Orthorhombic Li4FeP2 from first principles

This crystal was built from Li4FeN2 (Immm) by replacing N by P.

How was it computed?
The geometry is from PBEsol (VASP, 520 eV cutoff) under symmetry constraints. Single-point runs followed with the hybrid HSE06 (our DFT code).

Computing times, on virtual CPUs of a shared AMD EPYC server
Method | k-points | One run
PBEsol (VASP) | 11×11×11 | not given
r2SCAN (our DFT code) | 11×11×11 | 58 s on 2 CPUs
HSE06 (our DFT code) | 9×9×9 | 52 s on 16 CPUs
PBEsol+DMFT (w2dynamics) | 8×8×8 | not given
One run is the wall time to compute the 7-atom cell from scratch, at fixed geometry with those k-points, plus any analysis of its bands, orbitals and charges, which differs between methods. DMFT's k-points and times are for primitive cells, which can have fewer atoms, and one run covers its bands and all the iterations of its loop.

A machine-learned potential finds that this structure, once disturbed, distorts and gains at least 79 meV per atom. The formation energy's elemental references include orthorhombic P. The anisotropy is the energy with the spins across an axis, as a mean over such directions, less that with them along it. Here that axis is the orthorhombic axis of 10.98 Å. It is the spin-orbit part alone, with no dipolar or shape energy, for a perfectly ordered crystal at 0 K, from the magnetic force theorem on a finer k-mesh than the one listed (in the first method, 18×18×18). In tests on 17 metals, PBEsol gave the measured sign for 16, but came within a factor of two for only 10. HSE06 tends to make a metal's bands too wide and its moments too large, so a GGA is often nearer to measurement. Bulk Li4FeP2 was computed with parallel spins. At its relaxed geometry under PBEsol, one antiparallel start ends about 115 meV per magnetic atom higher, and no other order was tried.

Where are the atoms?
The crystal is orthorhombic (Immm). Its primitive cell in POSCAR format:
Li4FeP2
1.0
-1.9968 3.2803 5.4923
1.9968 -3.2803 5.4923
1.9968 3.2803 -5.4923
Li P Fe
4 2 1
Direct
0.6285 0.3477 0.2808
0.3715 0.6523 0.7192
0.0669 0.3477 0.7192
0.9331 0.6523 0.2808
0.1956 0.1956 0
0.8044 0.8044 0
0 0 0

What does the calculation predict?
Property | PBEsol | HSE06
Formation energy (eV/atom) | −0.208 | n/a
Spin moment per atom (μB) | 0.39 | 0.43
Volume per atom (Å³) | 20.56 | n/a
Magnetocrystalline anisotropy (positive for an easy axis), in meV/atom | 0.141 | n/a

It has no band gap in PBEsol, and the states at the Fermi level are mainly Fe d. It has none in HSE06 either. In our DFT code, PBEsol gives a magnetocrystalline anisotropy (positive for an easy axis) of 0.112 meV/atom. LDA in our DFT code disagrees on the magnetocrystalline anisotropy (positive for an easy axis), giving 0.331 meV/atom. r2SCAN in our DFT code disagrees on the magnetocrystalline anisotropy (positive for an easy axis), giving 0.031 meV/atom. Dynamical mean-field theory (PBEsol+DMFT in w2dynamics; U = 7.2 eV and J = 0.82 eV on Fe d; a static U of 2 eV on P p) describes the paramagnet at 600 K. Such results depend on U and J, and a gap is typically 0.6 eV off. The paramagnet is an insulator, whose states are 36% Fe d just below the gap and 6% just above. It has a gap of about 0.9 eV and unscreened d moments of up to 3.9 μB.

What is known of its stability?
At 0 K, PBEsol in our DFT code finds no imaginary vibration at the zone centre, though the machine-learned potential MACE-MPA-0 finds it unstable, with imaginary vibration in a supercell of 56 atoms (down to 65i cm⁻¹).